Relaxed structures: GeHfO3

Hydrostatic pressure was applied to GeHfO3. The atoms and the lattice relaxed at each pressure.

GeHfO3 (Amm2), unstable to distortion according to a learned potential, relaxed in PBE (GPAW):
{"group": "Amm2", "cell": {"a": 4.05, "b": 5.799, "c": 6.086}, "sites": [["Ge", "2a", 0, 0, 0.9003], ["Hf", "2b", 0.5, 0, 0.5101], ["O", "2a", 0, 0, 0.585], ["O", "4e", 0.5, 0.2283, 0.8058]]}

GeHfO3 (Amm2), at 3 GPa, relaxed in PBE (GPAW):
{"group": "Amm2", "cell": {"a": 4.017, "b": 5.777, "c": 6.018}, "sites": [["Ge", "2a", 0, 0, 0.9038], ["Hf", "2b", 0.5, 0, 0.5085], ["O", "2a", 0, 0, 0.5851], ["O", "4e", 0.5, 0.2267, 0.8048]]}

GeHfO3 (Amm2), at 6 GPa, relaxed in PBE (GPAW):
{"group": "Amm2", "cell": {"a": 3.985, "b": 5.762, "c": 5.953}, "sites": [["Ge", "2a", 0, 0, 0.9071], ["Hf", "2b", 0.5, 0, 0.5065], ["O", "2a", 0, 0, 0.5853], ["O", "4e", 0.5, 0.2251, 0.8041]]}

GeHfO3 (Amm2), at 9 GPa, relaxed in PBE (GPAW):
{"group": "Amm2", "cell": {"a": 3.955, "b": 5.752, "c": 5.889}, "sites": [["Ge", "2a", 0, 0, 0.9104], ["Hf", "2b", 0.5, 0, 0.5041], ["O", "2a", 0, 0, 0.5855], ["O", "4e", 0.5, 0.2234, 0.8035]]}
